Relaxed structures: Co3RuSi4

In Co3RuSi4, one Si atom in 16 (next to 6 Co, 1 Ru and 6 Si) was replaced by Ge or As. All runs used one cell of 32 atoms, in which the atoms and the lattice relaxed.

Ge substituting for Si (next to 6 Co, 1 Ru and 6 Si) in Co3RuSi4 (R3), 1 in 16, spin-polarized, relaxed in PBEsol:
{"group": "R3", "cell": {"a": 12.655, "c": 7.829}, "sites": [["Co", "9b", 0.0116, 0.6264, 0.8803], ["Co", "9b", 0.0117, 0.1293, 0.8857], ["Co", "9b", 0.0389, 0.2179, 0.2137], ["Co", "9b", 0.1767, 0.4586, 0.2121], ["Ge", "3a", 0, 0, 0.6652], ["Ru", "3a", 0, 0, 0.3576], ["Ru", "9b", 0.0011, 0.5012, 0.3606], ["Si", "9b", 0.0006, 0.5002, 0.663], ["Si", "9b", 0.0539, 0.8524, 0.4423], ["Si", "9b", 0.0539, 0.353, 0.444], ["Si", "9b", 0.1328, 0.1135, 0.1116], ["Si", "9b", 0.1467, 0.7021, 0.4459]]}

As substituting for Si (next to 6 Co, 1 Ru and 6 Si) in Co3RuSi4 (R3), 1 in 16, spin-polarized, relaxed in PBEsol:
{"group": "R3", "cell": {"a": 12.672, "c": 7.811}, "sites": [["As", "3a", 0, 0, 0.6671], ["Co", "9b", 0.0109, 0.1282, 0.8837], ["Co", "9b", 0.0126, 0.6267, 0.8797], ["Co", "9b", 0.0382, 0.2179, 0.213], ["Co", "9b", 0.1781, 0.4598, 0.2145], ["Ru", "3a", 0, 0, 0.3598], ["Ru", "9b", 0.0016, 0.5013, 0.3601], ["Si", "9b", 0.0532, 0.3521, 0.4442], ["Si", "9b", 0.0541, 0.8514, 0.4404], ["Si", "9b", 0.1328, 0.1136, 0.1121], ["Si", "9b", 0.1447, 0.7023, 0.4466], ["Si", "9b", 0.166, 0.3335, 0.9967]]}
